Trigonal ZnSiN2 from first principles

This crystal was modelled from ZnGeN2 (R-3m; itself made from AlN by substitution) by replacing Ge by Si.

How was it computed?
VASP relaxed the cell in PBEsol, with PBE PAW potentials (N, Si, Zn), a 520 eV cutoff, Gaussian smearing of 0.02 eV. That geometry also served for the hybrid HSE06@PBE (GPAW). A copy was also relaxed with the machine-learned potential PET-OMat-S.

Computing times, on virtual CPUs of a shared server
Method | k-points | One run
PBEsol (VASP) | 12×12×12 | not given
r2SCAN (GPAW) | 12×12×12 | 16 min on 2 CPUs
HSE06@PBE (GPAW) | 7×7×7 | 7.8 min on 4 CPUs
PET-OMat-S | n/a | under 1 s on 1 CPU
One run is the wall time to compute the 4-atom cell from scratch, at fixed geometry with those k-points, plus any analysis of its bands, orbitals and charges, which differs between methods.

The HSE06@PBE k-mesh misses a band edge, which was reached by a step of 0.41 eV along the PBEsol bands.

What does the calculation predict?
Band gap (eV): PBEsol gives 2.23, HSE06@PBE gives 3.61
Formation energy (eV/atom): PBEsol gives −0.523, PET-OMat-S gives −0.371
Volume per atom (Å³): PBEsol gives 8.56, PET-OMat-S gives 8.79
Mean static permittivity: PBEsol gives 42.1

In PBEsol the gap is indirect; the valence edge is mainly N p; the conduction edge is mainly Zn s and Si s. In GPAW, PBEsol gives a formation energy of −0.474 eV/atom. Local-orbital PBE+D3(BJ) in the program SIESTA disagrees on the formation energy, giving −0.727 eV/atom.

What has been measured?
A sample of this composition has been made, with a cell that fits Pna21 (Häusler et al., 2017).

What is known of its stability?
At 0 K, PBEsol finds no imaginary vibration at the zone centre.

Where are the atoms?
The crystal is trigonal (R-3m). Its primitive cell in POSCAR format:
ZnSiN2
1.0
-2.8209 0 0
1.4105 -2.443 0
1.4105 0.8143 4.9669
N Zn Si
2 1 1
Direct
0.4689 0.2344 0.7033
0.5311 0.7656 0.2967
0 0 0
0 0.5 0.5